Relaxed structures: ZrTiO4

Films of ZrTiO4 with (010) faces were cut to different thicknesses. Each has the bulk's composition, and bare surfaces. Indices refer to the conventional cell of the ordered crystal (Pc). The in-plane lattice was held at the bulk's, and all atoms relaxed.

The (010) surface of ZrTiO4 (Pc), 5.0 Å film, relaxed in PBEsol (Quantum ESPRESSO):
12
Lattice="5.34 0.0004 0 -0.5538 4.9169 0 0 0 17.5067" pbc="T T F"
O 2.699 0.125 6.672
O 5.034 2.335 6.672
Ti 3.867 1.23 7.529
Zr 0.92 3.688 7.629
O 2.575 2.516 8.206
O 4.604 4.86 8.206
O -0.095 2.516 9.301
O 1.934 4.86 9.301
Zr 3.59 3.688 9.877
Ti 1.197 1.229 9.978
O 0.029 0.124 10.834
O 2.364 2.334 10.834

The (010) surface of ZrTiO4 (Pc), 9.9 Å film, relaxed in PBEsol (Quantum ESPRESSO):
24
Lattice="5.34 0.0004 0 -0.5538 4.9169 0 0 0 22.4628" pbc="T T F"
O 3.208 0.474 6.418
O 0.029 2.787 6.497
Zr 1.427 4.122 7.262
Ti 4.297 1.665 7.361
O 0.333 0.325 7.832
O 2.706 2.71 8.001
O 4.677 2.033 9.224
O 1.866 4.768 9.193
Ti 0.764 0.789 9.657
Zr 3.134 3.227 10.04
O 4.752 4.441 10.646
O 1.524 2.165 10.684
O 4.194 2.165 11.778
O 2.082 4.441 11.817
Zr 0.464 3.227 12.423
Ti 3.434 0.789 12.806
O 2.007 2.032 13.238
O 4.536 4.768 13.27
O 0.036 2.71 14.462
O 3.003 0.325 14.63
Ti 1.627 1.664 15.102
Zr 4.097 4.122 15.2
O 0.538 0.473 16.045
O 2.699 2.787 15.966

The (010) surface of ZrTiO4 (Pc), 14.9 Å film, relaxed in PBEsol (Quantum ESPRESSO):
36
Lattice="5.34 0.0004 0 -0.5538 4.9169 0 0 0 27.4188" pbc="T T F"
O 3.325 0.431 6.442
O 0.158 2.73 6.435
Zr 1.555 4.068 7.275
Ti 4.458 1.642 7.363
O 0.444 0.269 7.869
O 2.846 2.667 8.075
O 5.074 2.251 9.115
O 2.082 4.861 9.117
Ti 1.036 0.896 9.619
Zr 3.413 3.344 10.043
O -0.28 4.564 10.674
O 1.84 2.161 10.828
O 4.363 2.232 11.598
O 2.471 4.553 11.592
Zr 0.732 3.41 12.292
Ti 3.219 1.146 12.638
O 1.334 0.34 13.301
O 2.338 2.692 13.436
O 5.008 2.692 13.983
O 4.004 0.34 14.117
Ti 0.549 1.145 14.781
Zr 3.402 3.41 15.127
O 1.693 2.232 15.821
O -0.199 4.553 15.826
O 4.51 2.161 16.591
O 2.39 4.564 16.745
Zr 0.743 3.344 17.376
Ti 3.706 0.897 17.8
O 2.404 2.251 18.304
O 4.752 4.862 18.302
O 0.176 2.667 19.344
O 3.114 0.269 19.549
Ti 1.788 1.642 20.056
Zr 4.225 4.068 20.144
O 0.655 0.431 20.977
O 2.828 2.73 20.984
